Relaxed structures: Ag2HgGeS2Se2

In Ag2HgGeS2Se2, every Hg atom was replaced by Mg, Zn or Cd. Each began in the structure of Ag2HgGeS2Se2, and the atoms and the lattice relaxed within its symmetry.

Ag2HgGeS2Se2 (Fmm2), relaxed in AM05 (VASP):
{"group": "Fmm2", "cell": {"a": 8.068, "b": 8.28, "c": 11.702}, "sites": [["Ag", "8b", 0.25, 0.25, 0.0014], ["Ge", "4a", 0, 0, 0.7329], ["Hg", "4a", 0, 0, 0.2386], ["S", "8d", 0.2256, 0, 0.6168], ["Se", "8c", 0, 0.2283, 0.8592]]}

Ag2HgGeS2Se2 (Fmm2), relaxed in B1WC (VASP):
{"group": "Fmm2", "cell": {"a": 7.962, "b": 8.2, "c": 11.744}, "sites": [["Ag", "8b", 0.25, 0.25, 0.0012], ["Ge", "4a", 0, 0, 0.7332], ["Hg", "4a", 0, 0, 0.2386], ["S", "8d", 0.2245, 0, 0.6191], ["Se", "8c", 0, 0.2271, 0.857]]}

Ag2HgGeS2Se2 (Fmm2), relaxed in WC (SIESTA):
{"group": "Fmm2", "cell": {"a": 7.929, "b": 8.296, "c": 11.778}, "sites": [["Ag", "8b", 0.25, 0.25, 0.0044], ["Ge", "4a", 0, 0, 0.7359], ["Hg", "4a", 0, 0, 0.2334], ["S", "8d", 0.2269, 0, 0.6155], ["Se", "8c", 0, 0.2332, 0.8586]]}

Ag2MgGeS2Se2 (Fmm2), relaxed in r2SCAN (our DFT code):
{"group": "Fmm2", "cell": {"a": 7.923, "b": 8.135, "c": 11.948}, "sites": [["Ag", "8b", 0.25, 0.25, 0.0006], ["Ge", "4a", 0, 0, 0.7373], ["Mg", "4a", 0, 0, 0.2309], ["S", "8d", 0.2285, 0, 0.6252], ["Se", "8c", 0, 0.2358, 0.8532]]}

Ag2MgGeS2Se2 (Fmm2), relaxed in AM05 (VASP):
{"group": "Fmm2", "cell": {"a": 7.974, "b": 8.165, "c": 11.672}, "sites": [["Ag", "8b", 0.25, 0.25, 0.0015], ["Ge", "4a", 0, 0, 0.7376], ["Mg", "4a", 0, 0, 0.2294], ["S", "8d", 0.2289, 0, 0.6217], ["Se", "8c", 0, 0.237, 0.8565]]}

Ag2MgGeS2Se2 (Fmm2), relaxed in B1WC (VASP):
{"group": "Fmm2", "cell": {"a": 7.896, "b": 8.101, "c": 11.677}, "sites": [["Ag", "8b", 0.25, 0.25, 0.0011], ["Ge", "4a", 0, 0, 0.7374], ["Mg", "4a", 0, 0, 0.23], ["S", "8d", 0.2279, 0, 0.6237], ["Se", "8c", 0, 0.236, 0.8547]]}

Ag2ZnGeS2Se2 (Fmm2), relaxed in AM05 (VASP):
{"group": "Fmm2", "cell": {"a": 7.651, "b": 7.917, "c": 12.026}, "sites": [["Ag", "8b", 0.25, 0.25, 0.0008], ["Ge", "4a", 0, 0, 0.7371], ["S", "8d", 0.2407, 0, 0.6249], ["Se", "8c", 0, 0.2459, 0.8526], ["Zn", "4a", 0, 0, 0.2328]]}

Ag2ZnGeS2Se2 (Fmm2), relaxed in B1WC (VASP):
{"group": "Fmm2", "cell": {"a": 7.577, "b": 7.835, "c": 12.072}, "sites": [["Ag", "8b", 0.25, 0.25, 0.0003], ["Ge", "4a", 0, 0, 0.737], ["S", "8d", 0.2388, 0, 0.6268], ["Se", "8c", 0, 0.2442, 0.851], ["Zn", "4a", 0, 0, 0.2332]]}

Ag2CdGeS2Se2 (Fmm2), relaxed in AM05 (VASP):
{"group": "Fmm2", "cell": {"a": 8.028, "b": 8.236, "c": 11.74}, "sites": [["Ag", "8b", 0.25, 0.25, 0.0014], ["Cd", "4a", 0, 0, 0.234], ["Ge", "4a", 0, 0, 0.7354], ["S", "8d", 0.2258, 0, 0.6185], ["Se", "8c", 0, 0.231, 0.8586]]}

Ag2CdGeS2Se2 (Fmm2), relaxed in B1WC (VASP):
{"group": "Fmm2", "cell": {"a": 7.949, "b": 8.178, "c": 11.736}, "sites": [["Ag", "8b", 0.25, 0.25, 0.0011], ["Cd", "4a", 0, 0, 0.2342], ["Ge", "4a", 0, 0, 0.7355], ["S", "8d", 0.2244, 0, 0.6205], ["Se", "8c", 0, 0.2297, 0.8568]]}

Ag2CdGeS2Se2 (Fmm2), relaxed in WC (SIESTA):
{"group": "Fmm2", "cell": {"a": 7.927, "b": 8.259, "c": 11.802}, "sites": [["Ag", "8b", 0.25, 0.25, 0.0034], ["Cd", "4a", 0, 0, 0.2333], ["Ge", "4a", 0, 0, 0.7358], ["S", "8d", 0.2283, 0, 0.617], ["Se", "8c", 0, 0.2338, 0.8582]]}
